Relaxed structures: CaAlAs

One point defect at a time was put into CaAlAs: Al vacancy; As vacancy. The perfect cell has 27 atoms. Its lattice was held, and the atoms relaxed.

A neutral Al vacancy in CaAlAs (P3m1), 27-atom cell, relaxed in PBEsol (VASP):
{"group": "R3m", "cell": {"a": 11.887, "c": 15.882}, "sites": [["Al", "3a", 0, 0, 0.0714], ["Al", "3a", 0, 0, 0.4375], ["Al", "18c", 0.0176, 0.3124, 0.0828], ["As", "9b", 0.1039, 0.2078, 0.9843], ["As", "9b", 0.1097, 0.5549, 0.3801], ["As", "9b", 0.111, 0.5555, 0.036], ["Ca", "9b", 0.2136, 0.1068, 0.2363], ["Ca", "9b", 0.2198, 0.1099, 0.5889], ["Ca", "9b", 0.2204, 0.4409, 0.522]]}

A neutral As vacancy in CaAlAs (P3m1), 27-atom cell, relaxed in PBEsol (VASP):
26
Lattice="-5.9437 -3.4316 5.294 0 6.8631 5.294 -5.9437 3.4316 -5.294" pbc="T T T"
Al -6.136 2.494 -3.129
Ca -3.998 2.245 -0.518
Ca -7.931 2.282 -0.046
Ca -5.968 6.153 0.802
Al -5.741 1.173 2.09
Al -2.04 1.066 2.219
Al -3.685 4.179 2.231
Al -10.262 1.053 2.286
Al -8.096 4.442 2.405
As -7.958 0.022 2.821
As -3.944 6.734 2.876
As -7.831 6.917 3.17
As -5.926 3.396 3.288
As -3.992 0.02 3.466
As -10.079 3.28 3.548
As -1.87 3.143 3.706
Ca -2.041 5.776 4.902
Ca -6.1 -1.239 4.95
Ca -5.89 5.751 5.014
Ca -7.946 2.164 5.118
Ca -9.826 5.771 5.16
Ca -4.075 2.283 5.447
Al -7.842 4.471 7.302
Al -6.088 0.831 7.543
Al -3.85 4.729 7.457
As -5.841 3.324 8.327
